Relaxed structures: InAl2As2Sb

One point defect at a time was put into InAl2As2Sb: As vacancy (next to 2 Al and 2 In); Al-on-As antisite (next to 2 Al and 2 In); H interstitial. The perfect cell has 30 atoms. Its lattice was held, and the atoms relaxed.

A neutral As vacancy (next to 2 Al and 2 In) in InAl2As2Sb (Imm2), 30-atom cell, spin-polarized, relaxed in r2SCAN (VASP):
29
Lattice="-4.2399 -8.4242 0 8.4798 -4.2121 0 2.1199 -6.3182 8.9577" pbc="T T T"
Al 4.239 -4.215 0.013
Al 4.119 -12.61 0.253
Al 0.04 -8.409 0.292
Al 4.198 -8.445 0.292
Al 0.119 -4.244 0.253
As -0.006 -10.587 1.538
As 4.244 -6.266 1.538
As -0.001 -2.109 1.586
As 4.118 -10.512 1.732
As 0.12 -6.341 1.732
Al -2.135 -10.481 2.906
Al 6.373 -6.373 2.906
Al 6.359 -10.533 2.964
Al 1.932 -10.664 3.111
Al 2.306 -6.19 3.111
As 6.494 -12.64 4.273
As 6.224 -8.426 4.273
As 2.137 -12.767 4.353
As 2.101 -4.086 4.353
In 0.532 -8.923 5.272
In 3.706 -7.931 5.272
In -0.001 -12.639 5.926
In 4.345 -12.558 5.86
In 8.373 -8.508 5.86
Sb 8.536 -10.859 7.401
Sb 4.182 -10.207 7.401
Sb 4.239 -14.745 7.618
Sb -0.039 -14.776 7.729
Sb 0.038 -10.502 7.729

A neutral As vacancy (next to 2 Al and 2 In) in InAl2As2Sb (Imm2), 30-atom cell, spin-polarized, relaxed in PBEsol (GPAW):
29
Lattice="-4.2316 -8.417 0 8.4632 -4.2085 0 2.1158 -6.3128 8.9085" pbc="T T T"
Al 4.095 -12.599 0.244
Al 0.134 -4.241 0.244
Al 0.036 -8.403 0.281
Al 4.193 -8.436 0.281
As 0.003 -10.583 1.526
As 4.226 -6.256 1.526
As -0.001 -2.107 1.576
As 4.108 -10.503 1.723
As 0.122 -6.336 1.723
Al -2.124 -10.473 2.895
Al 6.347 -10.524 2.944
Al 6.354 -6.366 2.895
Al 1.935 -10.627 3.117
Al 2.295 -6.212 3.117
As 2.139 -12.748 4.346
As 6.498 -12.627 4.271
As 6.195 -8.421 4.271
As 2.091 -4.091 4.346
In 0.552 -8.917 5.232
In 3.678 -7.923 5.232
In 4.343 -12.537 5.84
In 8.35 -8.511 5.84
In -0.001 -12.628 5.905
Sb 8.519 -10.883 7.336
Sb 4.174 -10.165 7.336
Sb 4.231 -14.732 7.564
Sb -0.049 -14.78 7.677
Sb 0.047 -10.476 7.677
Al 6.347 -10.524 8.901

A neutral Al-on-As antisite (next to 2 Al and 2 In) in InAl2As2Sb (Imm2), 30-atom cell, relaxed in r2SCAN (VASP):
30
Lattice="-4.2399 -8.4242 0 8.4798 -4.2121 0 2.1199 -6.3182 8.9577" pbc="T T T"
Al 4.242 -12.662 0.198
Al 0.02 -8.42 0.242
Al 4.22 -8.429 0.242
Al -0.002 -4.186 0.198
Al 4.24 -4.212 0.237
As 0 -10.527 1.595
As 4.225 -10.549 1.563
As 0.015 -6.3 1.563
As 4.24 -6.322 1.595
As 0 -2.106 1.575
Al -2.134 -10.474 2.919
Al 6.36 -10.53 2.88
Al 6.374 -6.375 2.919
Al 2.121 -10.662 2.981
Al 2.119 -6.187 2.981
As 6.268 -12.599 4.231
As 6.452 -8.461 4.231
Al 2.12 -8.424 4.244
As 2.09 -12.747 4.273
As 2.15 -4.102 4.273
In -0.06 -8.424 5.713
In 4.3 -8.424 5.713
In 4.194 -12.623 5.839
In 8.525 -8.438 5.839
In 0 -12.636 5.87
Sb 0.018 -14.789 7.616
Sb 4.24 -14.742 7.617
Sb 8.47 -10.576 7.604
Sb -0.018 -10.484 7.616
Sb 4.25 -10.485 7.604

A neutral Al-on-As antisite (next to 2 Al and 2 In) in InAl2As2Sb (Imm2), 30-atom cell, relaxed in PBEsol (GPAW):
30
Lattice="-4.2316 -8.417 0 8.4632 -4.2085 0 2.1158 -6.3128 8.9085" pbc="T T T"
Al 4.235 -12.66 0.192
Al 0.028 -8.406 0.238
Al 4.203 -8.428 0.238
Al -0.004 -4.174 0.192
Al 4.232 -4.209 0.205
As -0.005 -10.523 1.571
As 4.21 -10.548 1.556
As 0.021 -6.286 1.556
As 4.237 -6.311 1.571
As 0 -2.104 1.579
Al 2.104 -10.657 2.945
Al -2.124 -10.465 2.912
Al 6.347 -10.521 2.87
Al 6.355 -6.369 2.912
Al 2.128 -6.177 2.945
As 6.263 -12.587 4.231
As 6.431 -8.456 4.231
Al 2.116 -8.417 4.207
As 2.071 -12.729 4.268
As 2.16 -4.105 4.268
In -0.039 -8.426 5.686
In 4.271 -8.408 5.686
In 4.18 -12.611 5.806
In 8.515 -8.432 5.806
In 0 -12.626 5.869
Sb 8.464 -10.567 7.547
Sb 4.231 -10.476 7.547
Sb 0.025 -14.785 7.581
Sb 4.232 -14.73 7.56
Sb -0.025 -10.466 7.581

A neutral H interstitial in InAl2As2Sb (Imm2), 30-atom cell, spin-polarized, relaxed in r2SCAN (VASP):
31
Lattice="-4.2399 -8.4242 0 8.4798 -4.2121 0 2.1199 -6.3182 8.9577" pbc="T T T"
Al 4.238 -8.444 0.183
Al -0.012 -4.22 0.173
Al 4.25 -4.23 0.182
Al 4.174 -12.616 0.281
Al 0.073 -8.42 0.26
As -0.018 -10.556 1.536
As 4.245 -6.338 1.532
As 0.007 -2.124 1.537
As 4.223 -10.509 1.589
As 0.027 -6.305 1.552
Al 6.365 -6.326 2.843
Al 6.384 -10.552 2.865
Al -2.126 -10.536 2.877
Al 2.086 -10.537 2.866
Al 2.136 -6.307 2.865
As 2.153 -12.652 4.169
As 6.367 -12.648 4.2
As 2.031 -8.423 4.172
As 6.439 -8.432 4.164
As 2.096 -4.221 4.193
In 4.237 -8.799 5.471
In 0.012 -12.674 5.66
In 4.25 -12.683 5.755
In -0.032 -8.49 5.811
In 8.5 -8.471 5.806
H 4.209 -7.72 7.155
Sb 4.241 -14.77 7.573
Sb -0.006 -10.63 7.568
Sb 4.24 -10.591 7.592
Sb 8.489 -10.581 7.589
Sb -0.002 -14.513 7.771

A neutral H interstitial in InAl2As2Sb (Imm2), 30-atom cell, spin-polarized, relaxed in PBEsol (GPAW):
31
Lattice="-4.2316 -8.417 0 8.4632 -4.2085 0 2.1158 -6.3128 8.9085" pbc="T T T"
Al 0.075 -8.404 0.249
Al 4.231 -8.436 0.167
Al -0.013 -4.213 0.154
Al 4.242 -4.22 0.169
Al 4.163 -12.598 0.273
As -0.018 -10.542 1.524
As 0.026 -6.289 1.54
As 4.236 -6.329 1.512
As 0.011 -2.121 1.521
As 4.215 -10.492 1.581
Al 2.132 -6.294 2.847
Al 6.353 -6.314 2.82
Al -2.12 -10.52 2.864
Al 2.081 -10.517 2.855
Al 6.37 -10.535 2.853
As 2.154 -12.637 4.149
As 6.358 -12.63 4.189
As 2.017 -8.403 4.164
As 6.431 -8.413 4.154
As 2.085 -4.212 4.179
In 4.226 -8.767 5.444
In 0.013 -12.688 5.616
In 4.243 -12.671 5.722
In -0.037 -8.5 5.793
In 8.483 -8.468 5.784
H 4.204 -7.78 7.21
Sb 4.234 -14.754 7.52
Sb -0.006 -10.65 7.511
Sb 4.233 -10.58 7.531
Sb 8.473 -10.58 7.537
Sb -0.003 -14.518 7.715
